Relaxed structures: Al2PAs

One point defect at a time was put into Al2PAs: Al-on-As antisite; H interstitial. The perfect cell has 32 atoms. Its lattice was held, and the atoms relaxed.

A neutral H interstitial in Al2PAs (P-4m2), 32-atom cell, relaxed in PBEsol (GPAW):
33
Lattice="0 7.8914 5.5768 0 -7.8914 5.5768 7.8914 0 5.5768" pbc="T T T"
Al 1.909 -3.88 4.151
Al 1.908 0.015 4.212
Al 5.859 -0.016 4.198
Al 1.908 3.93 4.212
P 1.698 -5.919 5.403
P 1.934 -1.958 5.543
P 5.824 1.973 5.513
P 1.934 5.904 5.543
P 1.965 1.973 5.555
H 2.807 -5.919 6.33
Al 3.914 -1.945 6.861
Al 3.916 1.973 6.907
Al 7.728 1.973 6.904
As 3.908 -0.001 8.338
As 7.846 0 8.33
As 3.908 3.947 8.338
As 3.871 -3.869 8.352
As 3.871 7.815 8.352
Al 1.909 -0.066 9.728
Al 5.859 -3.93 9.775
Al 5.88 -0.027 9.773
Al 5.88 3.973 9.773
P 5.902 -1.974 11.136
P 5.96 1.973 11.051
P 5.902 5.919 11.136
Al 3.914 -2 12.438
Al 7.882 1.973 12.447
Al 7.87 -1.973 12.475
Al 7.87 5.918 12.475
Al 4.772 1.973 13.054
As 7.846 -3.946 13.906
As 7.824 0.001 13.893
As 7.824 3.945 13.893
